W2MoS9 (P-3m1)

This crystal was derived from W2MoO9 (P-3m1; itself made from WO3 by substitution) by replacing O by S.

Structure relaxed by r2SCAN in the program VASP. Relaxed separately: the machine-learned potential PET-MAD-S 1.6.

Computing times, on virtual CPUs of a shared server
Method | k-points | One run
r2SCAN (VASP) | 6×6×4 | not given
r2SCAN (GPAW) | 6×6×4 | 4.1 min on 8 CPUs
SCAN (VASP) | 6×6×4 | not given
HSEsol (VASP) | 3×3×2 | not given
PET-MAD-S 1.6 | n/a | under 1 s on 1 CPU
One run is the wall time to compute the 12-atom cell from scratch, at fixed geometry with those k-points, plus any analysis of its bands, orbitals and charges, which differs between methods.

A machine-learned potential finds that this structure, once disturbed, distorts and gains at least 221 meV per atom. The density of states is a broadened average over interpolated bands, and can be 20% or more from the value at the Fermi level itself. The formation energy's elemental references include the S8 molecule.

The crystal is trigonal (P-3m1). Its primitive cell in JSON:
{"lattice_angstrom": [[0.0, 3.2967, -5.7101], [0.0, 3.2967, 5.7101], [8.0781, 0.0, 0.0]], "species": ["S", "S", "S", "S", "S", "S", "S", "S", "S", "Mo", "W", "W"], "fractional": [[0.5, 0.0, 0.5], [0.0, 0.5, 0.5], [0.833, 0.167, 0.1672], [0.833, 0.6659, 0.1672], [0.3341, 0.167, 0.1672], [0.167, 0.833, 0.8328], [0.167, 0.3341, 0.8328], [0.6659, 0.833, 0.8328], [0.5, 0.5, 0.5], [0.0, 0.0, 0.0], [0.6667, 0.3333, 0.3306], [0.3333, 0.6667, 0.6694]]}

Property | Method and value
Formation energy (eV/atom) | r2SCAN gives −0.046
Volume per atom (Å³) | r2SCAN gives 25.34, PET-MAD-S 1.6 gives 25.33
Density of states within 0.4 eV of E_F (states/eV per atom) | r2SCAN gives 0.60

It has no band gap in r2SCAN, and the states at the Fermi level are mainly S p.

At 0 K, PET-MAD-S 1.6 finds it unstable, with imaginary vibration at the zone centre (down to 45i cm⁻¹).